Trigonal Sn3TiS2Se3 from first principles

This crystal was derived from Pt3TeS2Se3 (P3m1; itself made from PtSe2 by substitution) by replacing Pt by Sn, then replacing Te by Ti.

r2SCAN+rVV10: meta-GGA DFT (our DFT code), gave the structure
HSE06: hybrid DFT (VASP), at the r2SCAN+rVV10 geometry
rVV10: plane-wave DFT (our DFT code), relaxed for itself

Computing times, on virtual CPUs of a shared Intel Xeon server
Method | k-points | One run
r2SCAN+rVV10 (our DFT code) | 9×9×2 | 1.8 min on 1 CPU
rVV10 (our DFT code) | 9×9×2 | 61 s on 1 CPU
r2SCAN (our DFT code) | 9×9×2 | 86 s on 1 CPU
v2-sregTM (VASP) | 9×9×2 | not given
HSE06 (VASP) | 8×8×2 | not given
PBEsol+DMFT (w2dynamics) | 10×10×2 | not given
One run is the wall time to compute the 9-atom cell from scratch, at fixed geometry with those k-points, plus any analysis of its bands, orbitals and charges, which differs between methods. HSE06 (VASP) takes its exact exchange from every second k-point along each axis. DMFT's k-points and times are for primitive cells, which can have fewer atoms, and one run covers its bands and all the iterations of its loop.

An atom moved by 1.4 Å as the cell relaxed, so its bonds may not be those that it was built with. The formation energy's elemental references include the S8 molecule. HSE06 tends to make a metal's bands too wide and its moments too large, so a GGA is often nearer to measurement. The density of states is a broadened average over interpolated bands, and can be 20% or more from the value at the Fermi level itself.

Property | r2SCAN+rVV10 | HSE06 | rVV10
Formation energy (eV/atom) | −0.534 | n/a | −0.433
Volume per atom (Å³) | 25.07 | n/a | 25.79
Bulk modulus (GPa) | n/a | n/a | 31
Density of states at E_F (states/eV per atom) | 0.34 | 0.18 | 0.46
Shear modulus (GPa) | n/a | n/a | 12
Highest phonon at Γ (cm⁻¹) | 345 | n/a | 310

It has no band gap in r2SCAN+rVV10, and the states at the Fermi level are mainly Ti d. It has none in HSE06 either. Dynamical mean-field theory (PBEsol+DMFT in w2dynamics; U = 3.7 eV and J = 0.57 eV on Ti d; a static U of 3 eV on S p and 3 eV on Se p) describes the paramagnet at 600 K. Such results depend on U and J, and some true Mott insulators stay metals. The paramagnet is a Fermi liquid. It has a mass enhancement of 1.3 and no large unscreened d moment.

At 0 K, r2SCAN+rVV10 finds no imaginary vibration at the zone centre.

data_Sn3TiS2Se3
_symmetry_space_group_name_H-M 'P3m1'
_symmetry_Int_Tables_number 156
_cell_length_a 3.698
_cell_length_b 3.698
_cell_length_c 19.054
_cell_angle_alpha 90
_cell_angle_beta 90
_cell_angle_gamma 120
loop_
_atom_site_label
_atom_site_fract_x
_atom_site_fract_y
_atom_site_fract_z
S1 0 0 0.2502
S2 0.6667 0.3333 0.4029
Se1 0.6667 0.3333 0.092
Se2 0 0 0.5654
Se3 0.6667 0.3333 0.821
Ti1 0 0 0.8862
Sn1 0.3333 0.6667 0.0061
Sn2 0.3333 0.6667 0.3266
Sn3 0.3333 0.6667 0.6496